Computed properties of Sr2Pd5AuGa2 (P4mm)

Sr2Pd5AuGa2 was modelled from SrAu3Ge (P4/nmm) by replacing Ge by Ga, then replacing 83.3% of the Au by Pd in an ordered pattern.

Method
VASP relaxed the cell in r2SCAN, with PBE PAW potentials (Ga_d, Sr_sv, Pd, Au), a 450 eV cutoff, Gaussian smearing of 0.1 eV. That geometry also served for v2-sregTM (VASP). A copy was also relaxed with PBEsol (VASP) and the machine-learned potential MACE-MPA-0.

Computing times, on virtual CPUs of a shared AMD EPYC server
Method | k-points | One run
r2SCAN (VASP) | 6×6×6 | 3.7 min on 2 CPUs
PBEsol (VASP) | 6×6×6 | 3.5 min on 1 CPU
v2-sregTM (VASP) | 6×6×6 | 4.9 min on 1 CPU
MACE-MPA-0 | n/a | under 1 s on 1 CPU
One run is the wall time to compute the 10-atom cell from scratch, at fixed geometry with those k-points, plus any analysis of its bands, orbitals and charges, which differs between methods.

Optical values are for the mean permittivity over polarisations, from direct transitions, broadened by 0.1 eV or more, and lack excitons, local fields and phonons. They have a k-mesh of their own (8×8×8), which can leave them a few per cent off. Free electrons have Gaussian fillings of 0.2 eV here, and an assumed damping of 0.1 eV. In tests on known metals, the reflectance of orange or red light was typically 5 points off, but up to 30 in coloured ones such as copper and gold. In tests on known crystals, the index and extinction at 193 nm were typically 0.1 off, and at times 0.6. v2-sregTM is a simplified and regularised form of Tao and Mo's meta-GGA. The density of states is a broadened average over interpolated bands, and can be 20% or more from the value at the Fermi level itself.

Properties
Property | r2SCAN | PBEsol | MACE-MPA-0 | v2-sregTM
Formation energy (eV/atom) | −0.659 | −0.593 | −0.617 | n/a
Volume per atom (Å³) | 20.06 | 19.50 | 20.74 | n/a
Reflectance at 589 nm (%) | 61.9 | 60.8 | n/a | 60.9
Refractive index at 589 nm | 2.19 | 2.13 | n/a | 2.01
Extinction coefficient at 193 nm | 1.14 | 1.15 | n/a | 1.12
Bulk modulus (GPa) | n/a | n/a | 76 | n/a
Density of states within 0.4 eV of E_F (states/eV per atom) | 0.34 | 0.35 | n/a | 0.36

It has no band gap in r2SCAN.

Stability
At 0 K, MACE-MPA-0 finds no imaginary vibration in a supercell of 80 atoms.

Structure
Tetragonal, P4mm (No. 99), with a = 6.062 Å, c = 5.458 Å
Ga 1b (1/2, 1/2, 0.731), 1a (0, 0, 0.262)
Sr 2c (0, 1/2, 0.992)
Au 1b (1/2, 1/2, 0.184)
Pd 1a (0, 0, 0.822), 4d (0.247, 0.247, 0.504)